Relaxed structures: PbSn5O6

The amount of Bi in PbSn5O6 was varied, by putting it in place of one Sn atom (site 2 of 5) in cells of 24 and 12 atoms. In each cell the atoms and the lattice relaxed.

Bi substituting for Sn (site 2 of 5) in PbSn5O6 (P4mm), 10% Bi, relaxed in rev-vdW-DF2 (VASP):
{"group": "I4mm", "cell": {"a": 5.47, "c": 28.698}, "sites": [["Bi", "2a", 0, 0, 0.1245], ["O", "8c", 0.2493, 0.2493, 0.6638], ["O", "8c", 0.2495, 0.2495, 0.9992], ["O", "8c", 0.25, 0.25, 0.8348], ["Pb", "4b", 0, 0.5, 0.2113], ["Sn", "2a", 0, 0, 0.2956], ["Sn", "2a", 0, 0, 0.4581], ["Sn", "2a", 0, 0, 0.6238], ["Sn", "2a", 0, 0, 0.7955], ["Sn", "2a", 0, 0, 0.9579], ["Sn", "4b", 0, 0.5, 0.039], ["Sn", "4b", 0, 0.5, 0.3765]]}

Bi substituting for Sn (site 2 of 5) in PbSn5O6 (P4mm), 20% Bi, relaxed in rev-vdW-DF2 (VASP):
12
Lattice="-3.8828 0 0 0 -3.8828 0 0 0 14.288" pbc="T T T"
Sn 0 0 1.125
Bi -1.941 -1.941 3.474
O 0 -1.941 4.667
O -1.941 0 4.667
Pb 0 0 6.042
Sn -1.941 -1.941 8.456
O 0 -1.941 9.58
O -1.941 0 9.58
Sn 0 0 10.767
Sn -1.941 -1.941 13.095
O 0 -1.941 14.282
O -1.941 0 14.282
